Tetragonal Mn2Co3Pt2Ni from first principles

Mn2Co3Pt2Ni was built from Fe2Co3Pt2Ni (I-4m2; itself made from CoFe by substitution) by replacing Fe by Mn.

Method
PBEsol: plane-wave DFT, gave the structure
HSE06: hybrid DFT, at the PBEsol geometry
PET-OMat-S: machine-learned potential, relaxed for itself
r2SCAN: meta-GGA DFT, relaxed for itself

Computing times, on virtual CPUs of a shared AMD EPYC server
Method | k-points | One run
PBEsol | 10×10×10 | 3.2 min on 1 CPU
r2SCAN | 10×10×10 | 3.8 min on 1 CPU
HSE06 | 8×8×8 | 2 min on 16 CPUs
HSE12 | 8×8×8 | 1.9 min on 16 CPUs
PET-OMat-S | n/a | under 1 s on 1 CPU
One run is the wall time to compute the 8-atom cell from scratch, at fixed geometry with those k-points, plus any analysis of its bands, orbitals and charges, which differs between methods.

The formation energy's elemental references include antiferromagnetic fcc Mn. HSE06 tends to make a metal's bands too wide and its moments too large, so a GGA is often nearer to measurement. The density of states is a broadened average over interpolated bands, and can be 20% or more from the value at the Fermi level itself. Bulk Mn2Co3Pt2Ni was computed with parallel spins. At its relaxed geometry under PBEsol, the lower of two antiparallel starts ends within 15 meV per magnetic atom, so the true order is left open.

Structure
The crystal is tetragonal (I-4m2). Its primitive cell in fractional coordinates:
a, b, c = 3.629, 3.629, 7.604 Å; α, β, γ = 103.81°, 76.19°, 90°
Mn 0.6236 0.3764 0.7527
Mn 0.3764 0.6236 0.2473
Co 0.25 0.25 0.5
Co 0.4997 0.0003 0.0007
Co 0.0003 0.4997 0.9993
Ni 0.75 0.75 0.5
Pt 0.1256 0.8744 0.7487
Pt 0.8744 0.1256 0.2513

Properties
Property | Method and value
Formation energy (eV/atom) | PBEsol gives −0.071, PET-OMat-S gives −0.127
Spin moment per atom (μB) | PBEsol gives 1.04, HSE06 gives 1.85, r2SCAN gives 1.80
Volume per atom (Å³) | PBEsol gives 11.78, PET-OMat-S gives 11.64
Bulk modulus (GPa) | PET-OMat-S gives 231
Density of states at E_F (states/eV per atom) | PBEsol gives 1.38, HSE06 gives 0.35, r2SCAN gives 0.76

It has no band gap in PBEsol, and the states at the Fermi level are mainly Co d and Mn d. It has none in HSE06 or HSE12 either.

Stability
At 0 K, PET-OMat-S finds no imaginary vibration in a supercell of 32 atoms.